Relaxed structures: GaSeBr7

A uniaxial stress strained GaSeBr7 along [100]. Positive strain is tensile. The atoms and the rest of the lattice relaxed, so that the only stress is the imposed one.

GaSeBr7 (Pc), relaxed in r2SCAN+D3(BJ) (VASP):
{"group": "Pc", "cell": {"a": 6.547, "b": 6.479, "c": 14.597, "beta": 101.29}, "sites": [["Br", "2a", 0.006, 0.1235, 0.5011], ["Br", "2a", 0.1467, 0.1913, 0.7706], ["Br", "2a", 0.2169, 0.3684, 0.1335], ["Br", "2a", 0.4471, 0.1528, 0.3714], ["Br", "2a", 0.5741, 0.1234, 0.6391], ["Br", "2a", 0.6382, 0.3524, 0.9906], ["Br", "2a", 0.8021, 0.3769, 0.2663], ["Ga", "2a", 0.6678, 0.0053, 0.5006], ["Se", "2a", 0.9483, 0.4199, 0.6637]]}

GaSeBr7 (Pc), relaxed in rev-vdW-DF2 (VASP):
{"group": "Pc", "cell": {"a": 6.54, "b": 6.48, "c": 14.507, "beta": 101.63}, "sites": [["Br", "2a", 0.0085, 0.1257, 0.5017], ["Br", "2a", 0.1503, 0.1853, 0.772], ["Br", "2a", 0.2209, 0.3698, 0.1304], ["Br", "2a", 0.4413, 0.1586, 0.3713], ["Br", "2a", 0.5768, 0.1265, 0.6421], ["Br", "2a", 0.634, 0.3556, 0.9889], ["Br", "2a", 0.802, 0.3741, 0.2674], ["Ga", "2a", 0.6673, 0.0043, 0.5011], ["Se", "2a", 0.946, 0.4175, 0.6618]]}

GaSeBr7 (Pc), -1% uniaxial strain along [100], relaxed in r2SCAN+D3(BJ) (VASP):
{"group": "Pc", "cell": {"a": 6.487, "b": 6.474, "c": 14.68, "beta": 100.97}, "sites": [["Br", "2a", 0.0097, 0.1256, 0.5015], ["Br", "2a", 0.1458, 0.1928, 0.7706], ["Br", "2a", 0.2174, 0.3649, 0.1351], ["Br", "2a", 0.4491, 0.1513, 0.3714], ["Br", "2a", 0.572, 0.1221, 0.6379], ["Br", "2a", 0.6409, 0.353, 0.9906], ["Br", "2a", 0.7957, 0.3774, 0.2656], ["Ga", "2a", 0.6696, 0.0049, 0.5003], ["Se", "2a", 0.9472, 0.4207, 0.6639]]}

GaSeBr7 (Pc), -1% uniaxial strain along [100], relaxed in rev-vdW-DF2 (VASP):
{"group": "Pc", "cell": {"a": 6.479, "b": 6.475, "c": 14.596, "beta": 101.43}, "sites": [["Br", "2a", 0.012, 0.1284, 0.5022], ["Br", "2a", 0.1501, 0.1864, 0.7719], ["Br", "2a", 0.222, 0.3665, 0.1319], ["Br", "2a", 0.4423, 0.158, 0.3714], ["Br", "2a", 0.5744, 0.1253, 0.6409], ["Br", "2a", 0.6359, 0.3557, 0.9887], ["Br", "2a", 0.7967, 0.3744, 0.2668], ["Ga", "2a", 0.6686, 0.0044, 0.5009], ["Se", "2a", 0.9452, 0.4183, 0.6621]]}

GaSeBr7 (Pc), +1% uniaxial strain along [100], relaxed in r2SCAN+D3(BJ) (VASP):
{"group": "Pc", "cell": {"a": 6.618, "b": 6.485, "c": 14.512, "beta": 101.65}, "sites": [["Br", "2a", 0.001, 0.1206, 0.5004], ["Br", "2a", 0.1478, 0.1887, 0.7704], ["Br", "2a", 0.2156, 0.3733, 0.1316], ["Br", "2a", 0.4443, 0.1543, 0.3716], ["Br", "2a", 0.5773, 0.124, 0.6407], ["Br", "2a", 0.6353, 0.3519, 0.9907], ["Br", "2a", 0.8107, 0.3772, 0.2674], ["Ga", "2a", 0.6656, 0.0053, 0.5008], ["Se", "2a", 0.9495, 0.418, 0.6633]]}

GaSeBr7 (Pc), +1% uniaxial strain along [100], relaxed in rev-vdW-DF2 (VASP):
{"group": "Pc", "cell": {"a": 6.61, "b": 6.479, "c": 14.433, "beta": 101.76}, "sites": [["Br", "2a", 0.0047, 0.1233, 0.501], ["Br", "2a", 0.1504, 0.1843, 0.772], ["Br", "2a", 0.219, 0.3724, 0.1292], ["Br", "2a", 0.4406, 0.1584, 0.3714], ["Br", "2a", 0.5795, 0.1277, 0.6433], ["Br", "2a", 0.633, 0.3558, 0.9892], ["Br", "2a", 0.8069, 0.374, 0.268], ["Ga", "2a", 0.6664, 0.0041, 0.5013], ["Se", "2a", 0.9467, 0.4165, 0.6615]]}

GaSeBr7 (Pc), +2% uniaxial strain along [100], relaxed in r2SCAN+D3(BJ) (VASP):
{"group": "Pc", "cell": {"a": 6.684, "b": 6.539, "c": 14.284, "beta": 102.66}, "sites": [["Br", "2a", 0.1536, 0.1803, 0.7693], ["Br", "2a", 0.2176, 0.3898, 0.1243], ["Br", "2a", 0.4311, 0.1602, 0.3728], ["Br", "2a", 0.5837, 0.1227, 0.6462], ["Br", "2a", 0.622, 0.3493, 0.9903], ["Br", "2a", 0.8402, 0.3781, 0.2721], ["Br", "2a", 0.9891, 0.1116, 0.4979], ["Ga", "2a", 0.6561, 0.0044, 0.5018], ["Se", "2a", 0.9541, 0.4129, 0.6622]]}

GaSeBr7 (Pc), +2% uniaxial strain along [100], relaxed in rev-vdW-DF2 (VASP):
{"group": "Pc", "cell": {"a": 6.676, "b": 6.538, "c": 14.185, "beta": 102.82}, "sites": [["Br", "2a", 0.1562, 0.1736, 0.7705], ["Br", "2a", 0.221, 0.3906, 0.1214], ["Br", "2a", 0.4268, 0.1652, 0.3726], ["Br", "2a", 0.5864, 0.1252, 0.6493], ["Br", "2a", 0.6188, 0.3535, 0.9885], ["Br", "2a", 0.8397, 0.3767, 0.2739], ["Br", "2a", 0.9917, 0.1128, 0.4981], ["Ga", "2a", 0.6555, 0.0026, 0.5023], ["Se", "2a", 0.9512, 0.4102, 0.6603]]}

GaSeBr7 (Pc), +2% uniaxial strain along [100], other dimensions held, relaxed in r2SCAN+D3(BJ) (VASP):
{"group": "Pc", "cell": {"a": 6.684, "b": 6.487, "c": 14.584, "beta": 101.67}, "sites": [["Br", "2a", 0.1478, 0.1871, 0.7692], ["Br", "2a", 0.2139, 0.3747, 0.1315], ["Br", "2a", 0.4444, 0.1527, 0.372], ["Br", "2a", 0.5788, 0.1252, 0.6404], ["Br", "2a", 0.6359, 0.3519, 0.9919], ["Br", "2a", 0.8151, 0.3786, 0.2676], ["Br", "2a", 0.9967, 0.1208, 0.5001], ["Ga", "2a", 0.6642, 0.0056, 0.5009], ["Se", "2a", 0.9503, 0.417, 0.6632]]}

GaSeBr7 (Pc), +2% uniaxial strain along [100], other dimensions held, relaxed in rev-vdW-DF2 (VASP):
{"group": "Pc", "cell": {"a": 6.676, "b": 6.484, "c": 14.507, "beta": 101.89}, "sites": [["Br", "2a", 0.0001, 0.1224, 0.5006], ["Br", "2a", 0.1511, 0.1812, 0.7707], ["Br", "2a", 0.2172, 0.3752, 0.1289], ["Br", "2a", 0.4401, 0.1573, 0.3718], ["Br", "2a", 0.5816, 0.1276, 0.6431], ["Br", "2a", 0.6322, 0.3563, 0.9903], ["Br", "2a", 0.8128, 0.3768, 0.2687], ["Ga", "2a", 0.6647, 0.0036, 0.5012], ["Se", "2a", 0.9475, 0.4142, 0.6615]]}
